Relaxed structures: Sc3GaAlN5

One point defect at a time was put into Sc3GaAlN5: N vacancy (next to 1 Al and 5 Sc); Sc vacancy (site 2 of 3); Sc vacancy (site 3 of 3). The perfect cell has 30 atoms. Its lattice was held, and the atoms relaxed.

Sc3GaAlN5 (Cm), relaxed in r2SCAN:
{"group": "Cm", "cell": {"a": 10.265, "b": 3.101, "c": 7.547, "beta": 119.73}, "sites": [["Al", "2a", 0.1991, 0, 0.8], ["Ga", "2a", 0.4045, 0, 0.5989], ["N", "2a", 0.0032, 0, 0.516], ["N", "2a", 0.1021, 0.5, 0.887], ["N", "2a", 0.2028, 0, 0.3056], ["N", "2a", 0.2935, 0.5, 0.7061], ["N", "2a", 0.3945, 0, 0.0907], ["Sc", "2a", 0.1044, 0.5, 0.4093], ["Sc", "2a", 0.3002, 0.5, 0.1987], ["Sc", "2a", 0.4957, 0.5, 0.9879]]}

A neutral N vacancy (next to 1 Al and 5 Sc) in Sc3GaAlN5 (Cm), 30-atom cell, relaxed in r2SCAN:
29
Lattice="-5.1323 -4.6517 0.0041 -5.1323 4.6517 0.0041 3.7379 0 -6.5562" pbc="T T T"
N -2.811 -3.082 -5.964
N -2.811 3.082 -5.964
Sc 0.934 0 -5.269
Sc -4.217 -1.585 -5.222
Sc -4.217 1.585 -5.222
N -0.464 -1.55 -4.553
N -0.464 1.55 -4.553
N -5.578 0 -4.547
Sc -1.857 -3.092 -3.901
Sc -1.857 3.092 -3.901
Sc -1.816 0 -3.793
N -3.301 -1.549 -3.164
N -8.445 0 -3.164
N -3.301 1.549 -3.164
Ga -4.601 -3.107 -2.635
Ga -4.612 0 -2.631
Ga -4.601 3.107 -2.635
N -6.174 -1.527 -1.905
N -1.002 0 -1.909
N -6.174 1.527 -1.905
Al -7.513 0 -1.398
Al -2.332 -1.569 -1.292
Al -2.332 1.569 -1.292
N -3.649 -3.098 -0.733
N -3.665 0 -0.74
N -3.649 3.098 -0.733
Sc -5.1 -1.588 -0.106
Sc -5.1 1.588 -0.106
Sc 0.008 0 -0.037

A neutral N vacancy (next to 1 Al and 5 Sc) in Sc3GaAlN5 (Cm), 30-atom cell, relaxed in PBEsol:
29
Lattice="-5.109 -4.6301 -0.0075 -5.109 4.6301 -0.0075 3.7061 0 -6.5247" pbc="T T T"
N -2.806 -3.068 -5.942
N -2.806 3.068 -5.942
Sc -4.21 -1.579 -5.209
Sc 0.918 0 -5.245
Sc -4.21 1.579 -5.209
N -0.481 -1.542 -4.554
N -5.57 0 -4.555
N -0.481 1.542 -4.554
Sc -1.866 -3.078 -3.897
Sc -1.866 3.078 -3.897
Sc -1.821 0 -3.786
N -3.291 -1.54 -3.171
N -8.413 0 -3.176
N -3.291 1.54 -3.171
Ga -4.603 -3.089 -2.633
Ga -4.614 0 -2.633
Ga -4.603 3.089 -2.633
N -6.136 -1.527 -1.919
N -0.995 0 -1.908
N -6.136 1.527 -1.919
Al -7.478 0 -1.393
Al -2.321 -1.558 -1.288
Al -2.321 1.558 -1.288
N -3.63 -3.083 -0.727
N -3.645 0 -0.738
N -3.63 3.083 -0.727
Sc -5.067 -1.582 -0.113
Sc -5.067 1.582 -0.113
Sc 0.016 0 -0.029

A neutral Sc vacancy (site 2 of 3) in Sc3GaAlN5 (Cm), 30-atom cell, relaxed in r2SCAN:
29
Lattice="-5.1323 -4.6517 0.0041 -5.1323 4.6517 0.0041 3.7379 0 -6.5562" pbc="T T T"
N -2.799 -3.101 -5.962
N -2.751 -0.07 -6.012
N -2.751 3.171 -6.012
Sc -4.188 -1.488 -5.237
Sc 0.944 -0.063 -5.242
N -0.524 -1.47 -4.5
N -5.656 -0.08 -4.496
N -0.472 1.551 -4.537
Sc -1.784 -3.101 -3.918
Sc -1.947 0.042 -3.884
Sc -1.947 3.059 -3.884
N -3.294 -1.539 -3.201
N -3.294 4.64 -3.201
N -3.279 1.551 -3.005
Ga -4.629 -3.101 -2.669
Ga -4.636 0.033 -2.675
Ga -4.636 3.068 -2.675
N -6.159 -1.531 -1.915
N -1.027 -0.02 -1.919
N -6.149 1.551 -1.924
Al -2.32 -1.57 -1.279
Al -7.453 0.02 -1.275
Al -2.331 1.551 -1.26
N -3.67 -3.101 -0.888
N -3.648 -0.014 -0.707
N -3.648 3.115 -0.707
Sc -5.041 -1.585 -0.062
Sc -10.173 0.035 -0.058
Sc -5.193 1.551 -0.033

A neutral Sc vacancy (site 2 of 3) in Sc3GaAlN5 (Cm), 30-atom cell, relaxed in PBEsol:
29
Lattice="-5.109 -4.6301 -0.0075 -5.109 4.6301 -0.0075 3.7061 0 -6.5247" pbc="T T T"
N -2.746 -0.071 -5.987
N -2.746 3.158 -5.987
N -2.792 -3.087 -5.939
Sc -4.181 -1.487 -5.225
Sc 0.928 -0.056 -5.218
N -0.538 -1.463 -4.5
N -5.647 -0.081 -4.507
N -0.489 1.543 -4.538
Sc -1.792 -3.087 -3.91
Sc -1.954 0.042 -3.883
Sc -1.954 3.045 -3.883
N -3.285 -1.536 -3.204
N -3.285 4.623 -3.204
N -3.27 1.543 -3.009
Ga -4.635 -3.087 -2.662
Ga -4.636 0.028 -2.676
Ga -4.636 3.059 -2.676
N -6.125 -1.522 -1.929
N -1.015 -0.021 -1.921
N -6.12 1.543 -1.933
Al -2.31 -1.56 -1.276
Al -7.419 0.017 -1.284
Al -2.318 1.543 -1.258
N -3.653 -3.087 -0.882
N -3.628 -0.011 -0.702
N -3.628 3.098 -0.702
Sc -5.012 -1.575 -0.067
Sc -10.121 0.032 -0.075
Sc -5.159 1.543 -0.044

A neutral Sc vacancy (site 3 of 3) in Sc3GaAlN5 (Cm), 30-atom cell, spin-polarized, relaxed in r2SCAN:
29
Lattice="-5.1323 -4.6517 0.0041 -5.1323 4.6517 0.0041 3.7379 0 -6.5562" pbc="T T T"
N -2.873 0 -6.147
N -2.799 -3.106 -5.948
N -2.799 3.106 -5.948
Sc -4.114 -1.516 -5.223
Sc 0.899 0 -5.168
Sc -4.114 1.516 -5.223
N -0.376 -1.626 -4.581
N -5.572 0 -4.554
N -0.376 1.626 -4.581
Sc -1.837 -3.022 -3.852
Sc -1.837 3.022 -3.852
N -3.347 -1.605 -3.121
N -8.421 0 -3.148
N -3.347 1.605 -3.121
Ga -4.426 0 -2.688
Ga -4.71 -3.11 -2.639
Ga -4.71 3.11 -2.639
N -6.177 -1.637 -1.917
N -1.04 0 -1.914
N -6.177 1.637 -1.917
Al -2.36 -1.549 -1.347
Al -7.513 0 -1.338
Al -2.36 1.549 -1.347
N -3.69 -3.108 -0.729
N -3.663 0 -0.734
N -3.69 3.108 -0.729
Sc -5.121 -1.533 -0.052
Sc -5.121 1.533 -0.052
Sc -10.239 0 0.008

A neutral Sc vacancy (site 3 of 3) in Sc3GaAlN5 (Cm), 30-atom cell, spin-polarized, relaxed in PBEsol (doubtful):
29
Lattice="-5.109 -4.6301 -0.0075 -5.109 4.6301 -0.0075 3.7061 0 -6.5247" pbc="T T T"
N -2.86 0 -6.112
N -2.79 -3.087 -5.908
N -2.79 3.087 -5.908
Sc -4.105 -1.508 -5.21
Sc 0.883 0 -5.154
Sc -4.105 1.508 -5.21
N -0.401 -1.623 -4.596
N -0.401 1.623 -4.596
N -5.556 0 -4.536
Sc -1.851 -3.013 -3.856
Sc -1.851 3.013 -3.856
N -8.386 0 -3.174
N -3.358 -1.618 -3.115
N -3.358 1.618 -3.115
Ga -4.456 0 -2.685
Ga -4.744 -3.132 -2.649
Ga -4.744 3.132 -2.649
N -6.15 -1.608 -1.924
N -0.983 0 -1.899
N -6.15 1.608 -1.924
Al -2.33 -1.509 -1.362
Al -2.33 1.509 -1.362
Al -7.478 0 -1.348
N -3.661 -3.093 -0.718
N -3.628 0 -0.729
N -3.661 3.093 -0.718
Sc -5.076 -1.53 -0.054
Sc -5.076 1.53 -0.054
Sc -10.199 0 -0.036
